Relaxed structures: Pb5S3SeTe

In Pb5S3SeTe, every Pb atom was replaced by Cd, Sn or Hg. Each began in the structure of Pb5S3SeTe, and the atoms and the lattice relaxed within its symmetry.

Pb5S3SeTe (R3m), relaxed in r2SCAN (VASP):
{"group": "R3m", "cell": {"a": 4.333, "c": 53.008}, "sites": [["Pb", "3a", 0, 0, 0.001], ["Pb", "3a", 0, 0, 0.2034], ["Pb", "3a", 0, 0, 0.3975], ["Pb", "3a", 0, 0, 0.6046], ["Pb", "3a", 0, 0, 0.7937], ["S", "3a", 0, 0, 0.0957], ["S", "3a", 0, 0, 0.3026], ["S", "3a", 0, 0, 0.6992], ["Se", "3a", 0, 0, 0.9038], ["Te", "3a", 0, 0, 0.4985]]}

Cd5S3SeTe (R3m), unstable to distortion according to a learned potential, relaxed in r2SCAN (VASP):
{"group": "R3m", "cell": {"a": 3.968, "c": 49.154}, "sites": [["Cd", "3a", 0, 0, 0.2074], ["Cd", "3a", 0, 0, 0.3948], ["Cd", "3a", 0, 0, 0.6033], ["Cd", "3a", 0, 0, 0.7956], ["Cd", "3a", 0, 0, 0.999], ["S", "3a", 0, 0, 0.3009], ["S", "3a", 0, 0, 0.697], ["S", "3a", 0, 0, 0.9048], ["Se", "3a", 0, 0, 0.0957], ["Te", "3a", 0, 0, 0.5015]]}

Cd5S3SeTe (R3m), unstable to distortion according to a learned potential, relaxed in PBEsol (VASP):
{"group": "R3m", "cell": {"a": 3.918, "c": 48.855}, "sites": [["Cd", "3a", 0, 0, 0.001], ["Cd", "3a", 0, 0, 0.2047], ["Cd", "3a", 0, 0, 0.3964], ["Cd", "3a", 0, 0, 0.6056], ["Cd", "3a", 0, 0, 0.7921], ["S", "3a", 0, 0, 0.0951], ["S", "3a", 0, 0, 0.3031], ["S", "3a", 0, 0, 0.6991], ["Se", "3a", 0, 0, 0.9044], ["Te", "3a", 0, 0, 0.4985]]}

Sn5S3SeTe (R3m), unstable to distortion according to a learned potential, relaxed in PBEsol (VASP):
{"group": "R3m", "cell": {"a": 4.173, "c": 50.811}, "sites": [["S", "3a", 0, 0, 0.0953], ["S", "3a", 0, 0, 0.3029], ["S", "3a", 0, 0, 0.6991], ["Se", "3a", 0, 0, 0.9042], ["Sn", "3a", 0, 0, 0.0012], ["Sn", "3a", 0, 0, 0.2036], ["Sn", "3a", 0, 0, 0.3973], ["Sn", "3a", 0, 0, 0.6051], ["Sn", "3a", 0, 0, 0.7931], ["Te", "3a", 0, 0, 0.4982]]}

Hg5S3SeTe (R3m), unstable to distortion according to a learned potential, relaxed in r2SCAN (VASP):
{"group": "R3m", "cell": {"a": 4.004, "c": 49.834}, "sites": [["Hg", "3a", 0, 0, 0.0011], ["Hg", "3a", 0, 0, 0.2043], ["Hg", "3a", 0, 0, 0.3963], ["Hg", "3a", 0, 0, 0.6056], ["Hg", "3a", 0, 0, 0.7924], ["S", "3a", 0, 0, 0.0959], ["S", "3a", 0, 0, 0.3027], ["S", "3a", 0, 0, 0.6993], ["Se", "3a", 0, 0, 0.9037], ["Te", "3a", 0, 0, 0.4987]]}

Hg5S3SeTe (R3m), unstable to distortion according to a learned potential, relaxed in PBEsol (VASP):
{"group": "R3m", "cell": {"a": 3.951, "c": 49.29}, "sites": [["Hg", "3a", 0, 0, 0.0012], ["Hg", "3a", 0, 0, 0.2042], ["Hg", "3a", 0, 0, 0.3964], ["Hg", "3a", 0, 0, 0.6057], ["Hg", "3a", 0, 0, 0.7924], ["S", "3a", 0, 0, 0.0959], ["S", "3a", 0, 0, 0.3027], ["S", "3a", 0, 0, 0.6993], ["Se", "3a", 0, 0, 0.9037], ["Te", "3a", 0, 0, 0.4986]]}

Hg5S3SeTe (R3m), held on the lattice of Pb5S3SeTe, relaxed in r2SCAN (VASP):
{"group": "R3m", "cell": {"a": 4.332, "c": 53.006}, "sites": [["Hg", "3a", 0, 0, 0.193], ["Hg", "3a", 0, 0, 0.3785], ["Hg", "3a", 0, 0, 0.5935], ["Hg", "3a", 0, 0, 0.7741], ["Hg", "3a", 0, 0, 0.9816], ["S", "3a", 0, 0, 0.1155], ["S", "3a", 0, 0, 0.3207], ["S", "3a", 0, 0, 0.7179], ["Se", "3a", 0, 0, 0.9171], ["Te", "3a", 0, 0, 0.508]]}

Hg5S3SeTe (R3m), held on the lattice of Pb5S3SeTe, relaxed in PBEsol (VASP):
{"group": "R3m", "cell": {"a": 4.277, "c": 52.359}, "sites": [["Hg", "3a", 0, 0, 0.0215], ["Hg", "3a", 0, 0, 0.2259], ["Hg", "3a", 0, 0, 0.4047], ["Hg", "3a", 0, 0, 0.6231], ["Hg", "3a", 0, 0, 0.8069], ["S", "3a", 0, 0, 0.2802], ["S", "3a", 0, 0, 0.6785], ["S", "3a", 0, 0, 0.8818], ["Se", "3a", 0, 0, 0.0838], ["Te", "3a", 0, 0, 0.4936]]}
